Crystal record: MnCoAs (Pmm2)

The starting structure is that of Fe2As (P4/nmm), with Fe replaced by equal parts of Mn and Co in one ordered arrangement.

The geometry is from PBEsol (VASP, 500 eV cutoff) under symmetry constraints. Values from the machine-learned potential PET-OMat-S follow a separate relaxation.

Computing times, on virtual CPUs of a shared server
Method | k-points | One run
PBEsol (VASP) | 10×10×6 | 3.7 min on 8 CPUs
PET-OMat-S | n/a | under 1 s on 1 CPU
One run is the wall time to compute the 6-atom cell from scratch, at fixed geometry with those k-points, plus any analysis of its bands, orbitals and charges, which differs between methods.

The density of states is a broadened average over interpolated bands, and can be 20% or more from the value at the Fermi level itself. The formation energy's elemental references include antiferromagnetic fcc Mn. Bulk MnCoAs was computed with parallel spins. At its relaxed geometry under PBEsol, one antiparallel start ends about 80 meV per magnetic atom higher, and no other order was tried.

The crystal is orthorhombic (Pmm2). Its primitive cell in extended XYZ format, in Å:
6
Lattice="3.5411 0 0 0 3.5208 0 0 0 5.9494" pbc="T T T"
Mn 1.771 0 2.033
Mn 1.771 1.76 5.945
Co 0 1.76 3.93
Co 0 0 5.924
As 0 1.76 1.614
As 1.771 0 4.352

Property | PBEsol | PET-OMat-S
Formation energy (eV/atom) | −0.186 | −0.166
Spin moment per atom (μB) | 0.99 | n/a
Volume per atom (Å³) | 12.36 | 13.18
Bulk modulus (GPa) | n/a | 124
Density of states at E_F (states/eV per atom) | 0.64 | n/a

It has no band gap in PBEsol, and the states at the Fermi level are mainly Co d and Mn d. In Quantum ESPRESSO, PBEsol gives a formation energy of −0.146 eV/atom.

At 0 K, PET-OMat-S finds no imaginary vibration in a supercell of 48 atoms.